Relaxed structures: SrMgGe

Films of SrMgGe with (100) faces were cut to different thicknesses. Each has the bulk's composition, and bare surfaces. The in-plane lattice was held at the bulk's, and all atoms relaxed.

SrMgGe (Pnma), relaxed in r2SCAN:
{"group": "Pnma", "cell": {"a": 7.841, "b": 4.608, "c": 8.558}, "sites": [["Ge", "4c", 0.2195, 0.75, 0.6087], ["Mg", "4c", 0.1414, 0.25, 0.4368], ["Sr", "4c", 0.0152, 0.25, 0.8164]]}

SrMgGe (Pnma), relaxed in PBEsol:
{"group": "Pnma", "cell": {"a": 7.765, "b": 4.59, "c": 8.467}, "sites": [["Ge", "4c", 0.2206, 0.75, 0.6104], ["Mg", "4c", 0.1441, 0.25, 0.4356], ["Sr", "4c", 0.0153, 0.25, 0.816]]}

The (100) surface of SrMgGe (Pnma), 3.9 Å film, relaxed in r2SCAN:
6
Lattice="4.6081 0 0 0 8.5574 0 0 0 16.423" pbc="T T F"
Mg 3.456 6.762 6.828
Sr 3.456 2.581 7.195
Ge 1.152 0.118 7.349
Ge 3.456 8.439 9.074
Sr 1.152 5.976 9.228
Mg 1.152 1.796 9.595

The (100) surface of SrMgGe (Pnma), 3.9 Å film, relaxed in PBEsol:
6
Lattice="4.5903 0 0 0 8.4671 0 0 0 16.423" pbc="T T F"
Mg 3.443 6.653 6.828
Sr 3.443 2.544 7.198
Ge 1.148 0.117 7.353
Ge 3.443 8.35 9.07
Sr 1.148 5.923 9.225
Mg 1.148 1.814 9.595

The (100) surface of SrMgGe (Pnma), 7.8 Å film, relaxed in r2SCAN:
12
Lattice="4.6081 0 0 0 8.5574 0 0 0 20.305" pbc="T T F"
Mg 3.456 8.198 5.899
Ge 1.152 0.417 6.704
Sr 3.456 2.404 7.819
Sr 1.152 6.277 8.357
Mg 1.152 0.626 9.614
Ge 1.152 3.471 9.873
Ge 3.456 7.749 10.432
Mg 3.456 4.904 10.691
Sr 3.456 1.998 11.948
Sr 1.152 6.683 12.485
Ge 3.456 4.696 13.601
Mg 1.152 3.92 14.406

The (100) surface of SrMgGe (Pnma), 7.8 Å film, relaxed in PBEsol:
12
Lattice="4.5903 0 0 0 8.4671 0 0 0 20.305" pbc="T T F"
Mg 3.443 8.061 6.019
Ge 1.148 0.46 6.771
Sr 3.443 2.402 7.858
Sr 1.148 6.191 8.345
Mg 1.148 0.627 9.627
Ge 1.148 3.426 9.9
Ge 3.443 7.659 10.405
Mg 3.443 4.861 10.678
Sr 3.443 1.958 11.959
Sr 1.148 6.636 12.446
Ge 3.443 4.694 13.534
Mg 1.148 3.828 14.286

The (100) surface of SrMgGe (Pnma), 11.6 Å film, relaxed in r2SCAN:
18
Lattice="4.6081 0 0 0 8.5574 0 0 0 24.1869" pbc="T T F"
Ge 1.152 0.837 6.685
Mg 3.456 8.254 7.029
Sr 3.456 2.794 7.754
Sr 1.152 6.133 8.396
Mg 1.152 0.663 9.369
Ge 3.456 7.559 9.988
Ge 1.152 3.432 10.234
Mg 3.456 4.839 10.925
Sr 3.456 1.626 11.918
Sr 1.152 6.932 12.269
Mg 1.152 3.718 13.261
Ge 3.456 5.125 13.953
Ge 1.152 0.999 14.199
Mg 3.456 7.894 14.818
Sr 3.456 2.425 15.791
Sr 1.152 5.763 16.433
Mg 1.152 0.303 17.158
Ge 3.456 7.721 17.502

The (100) surface of SrMgGe (Pnma), 11.6 Å film, relaxed in PBEsol:
18
Lattice="4.5903 0 0 0 8.4671 0 0 0 24.1869" pbc="T T F"
Ge 1.148 0.861 6.714
Mg 3.443 8.149 7.074
Sr 3.443 2.763 7.826
Sr 1.148 6.044 8.422
Mg 1.148 0.656 9.405
Ge 3.443 7.48 10
Ge 1.148 3.388 10.258
Mg 3.443 4.795 10.942
Sr 3.443 1.604 11.93
Sr 1.148 6.863 12.257
Mg 1.148 3.672 13.244
Ge 3.443 5.079 13.929
Ge 1.148 0.987 14.187
Mg 3.443 7.811 14.782
Sr 3.443 2.423 15.765
Sr 1.148 5.704 16.361
Mg 1.148 0.318 17.113
Ge 3.443 7.606 17.473

The (100) surface of SrMgGe (Pnma), 15.5 Å film, relaxed in r2SCAN:
24
Lattice="4.6081 0 0 0 8.5574 0 0 0 28.0688" pbc="T T F"
Ge 1.152 0.81 6.659
Mg 3.456 8.214 6.98
Sr 3.456 2.733 7.761
Sr 1.152 6.069 8.358
Mg 1.152 0.602 9.339
Ge 3.456 7.501 9.928
Ge 1.152 3.357 10.255
Mg 3.456 4.794 10.907
Sr 3.456 1.535 11.937
Sr 1.152 6.9 12.226
Mg 1.152 3.691 13.182
Ge 3.456 5.137 13.831
Ge 1.152 0.858 14.237
Mg 3.456 7.97 14.887
Sr 3.456 2.621 15.843
Sr 1.152 5.814 16.132
Mg 1.152 0.515 17.162
Ge 3.456 7.636 17.814
Ge 1.152 3.223 18.14
Mg 3.456 4.881 18.73
Sr 3.456 1.79 19.711
Sr 1.152 7.011 20.308
Mg 1.152 3.935 21.089
Ge 3.456 5.089 21.409

The (100) surface of SrMgGe (Pnma), 15.5 Å film, relaxed in PBEsol:
24
Lattice="4.5903 0 0 0 8.4671 0 0 0 28.0688" pbc="T T F"
Ge 1.148 0.835 6.707
Mg 3.443 8.11 7.044
Sr 3.443 2.703 7.846
Sr 1.148 5.98 8.402
Mg 1.148 0.595 9.393
Ge 3.443 7.419 9.958
Ge 1.148 3.316 10.293
Mg 3.443 4.751 10.934
Sr 3.443 1.52 11.957
Sr 1.148 6.828 12.239
Mg 1.148 3.642 13.209
Ge 3.443 5.103 13.847
Ge 1.148 0.869 14.222
Mg 3.443 7.875 14.86
Sr 3.443 2.594 15.83
Sr 1.148 5.753 16.111
Mg 1.148 0.518 17.134
Ge 3.443 7.55 17.775
Ge 1.148 3.185 18.111
Mg 3.443 4.829 18.676
Sr 3.443 1.747 19.667
Sr 1.148 6.937 20.222
Mg 1.148 3.877 21.025
Ge 3.443 5.069 21.361
